Relaxed structures: ZnSiPAs

Films of ZnSiPAs with (010) faces were cut to different thicknesses. Each has the bulk's composition, and bare surfaces. Indices refer to the conventional cell of the ordered crystal (Cc). On the tetragonal axes of the simpler crystal in which P and As aren't told apart, (010) is of the type {110}. The in-plane lattice was held at the bulk's, and all atoms relaxed.

The (010) surface of ZnSiPAs (Cc), 3.9 Å film, relaxed in r2SCAN (VASP):
8
Lattice="6.6209 0.0069 0 -2.0275 6.257 0 0 0 15.085" pbc="T T F"
As 3.119 6.179 6.06
P 0.774 2.968 6.725
Si 0.299 0.823 7.148
Zn 2.833 4.12 7.301
Zn 3.847 0.992 7.784
Si -0.715 3.951 7.937
P -0.24 6.097 8.36
As 4.133 3.05 9.025

The (010) surface of ZnSiPAs (Cc), 3.9 Å film, relaxed in PBEsol (Quantum ESPRESSO):
8
Lattice="6.6126 -0.0066 0 -2.0377 6.2351 0 0 0 15.085" pbc="T T F"
As 3.101 6.127 6.046
P 0.778 2.967 6.707
Si 0.287 0.826 7.166
Zn 2.821 4.098 7.331
Zn 3.84 0.98 7.754
Si -0.732 3.944 7.919
P -0.24 6.084 8.378
As 4.12 3.009 9.039

The (010) surface of ZnSiPAs (Cc), 7.7 Å film, relaxed in r2SCAN (VASP):
16
Lattice="6.6209 0.0069 0 -2.0275 6.257 0 0 0 18.9599" pbc="T T F"
As 5.02 0.113 6.16
P 0.564 3.033 6.535
Zn 2.648 4.109 6.92
Si 0.315 0.873 7.066
Zn 4.062 0.669 8.44
Si -0.337 3.869 8.405
P -0.253 6.145 8.439
As 4.059 3.113 8.588
As 0.749 3.11 10.372
Zn 0.751 0.666 10.52
P 3.057 6.148 10.521
Si 2.973 3.873 10.555
Si 3.625 0.876 11.894
Zn -0.662 4.105 12.04
P 3.874 3.036 12.425
As 1.709 0.109 12.8

The (010) surface of ZnSiPAs (Cc), 7.7 Å film, relaxed in PBEsol (Quantum ESPRESSO):
16
Lattice="6.6126 -0.0066 0 -2.0377 6.2351 0 0 0 18.9599" pbc="T T F"
As 5 0.117 6.169
P 0.558 3.027 6.521
Zn 2.617 4.108 6.965
Si 0.311 0.878 7.106
Si -0.341 3.845 8.405
Zn 4.072 0.634 8.453
P -0.247 6.119 8.459
As 4.042 3.072 8.585
As 0.736 3.075 10.375
Zn 0.766 0.637 10.507
P 3.059 6.116 10.501
Si 2.966 3.842 10.555
Si 3.617 0.874 11.854
Zn -0.69 4.111 11.995
P 3.864 3.024 12.439
As 1.694 0.12 12.791

The (010) surface of ZnSiPAs (Cc), 11.6 Å film, relaxed in r2SCAN (VASP):
24
Lattice="6.6209 0.0069 0 -2.0275 6.257 0 0 0 22.8348" pbc="T T F"
As 4.968 0.125 6.134
P 0.537 3.07 6.591
Si 0.253 0.898 7.042
Zn 2.636 4.137 6.957
Zn 4.016 0.66 8.424
P -0.296 6.183 8.383
Si -0.364 3.916 8.454
As 4.055 3.108 8.615
Zn 0.616 0.718 10.359
As 0.727 3.156 10.426
P 2.982 6.152 10.456
Si 2.972 3.89 10.552
Si 3.985 0.762 12.283
As 1.741 0.028 12.409
P 3.996 3.024 12.379
Zn -0.398 3.847 12.476
As 3.041 6.237 14.22
Si 0.65 0.788 14.381
Zn 3.002 3.789 14.411
P 0.718 3.054 14.452
Si -0.761 4.027 15.793
Zn 3.65 1.008 15.878
P -0.476 6.198 16.244
As 3.954 3.254 16.7

The (010) surface of ZnSiPAs (Cc), 11.6 Å film, relaxed in PBEsol (Quantum ESPRESSO):
24
Lattice="6.6126 -0.0066 0 -2.0377 6.2351 0 0 0 22.8348" pbc="T T F"
As 4.95 0.123 6.133
P 0.533 3.07 6.597
Zn 2.615 4.134 7.002
Si 0.243 0.903 7.086
Zn 4.025 0.628 8.414
P -0.293 6.166 8.406
Si -0.368 3.902 8.47
As 4.04 3.069 8.622
Zn 0.609 0.707 10.349
As 0.713 3.133 10.445
P 2.971 6.122 10.437
Si 2.964 3.862 10.565
Si 3.983 0.744 12.27
As 1.732 0.015 12.39
P 3.99 3.004 12.398
Zn -0.41 3.825 12.486
As 3.021 6.186 14.213
Si 0.65 0.784 14.365
P 0.726 3.049 14.429
Zn 3.006 3.746 14.421
Si -0.776 4.021 15.749
Zn 3.633 1.016 15.833
P -0.486 6.187 16.238
As 3.931 3.24 16.702
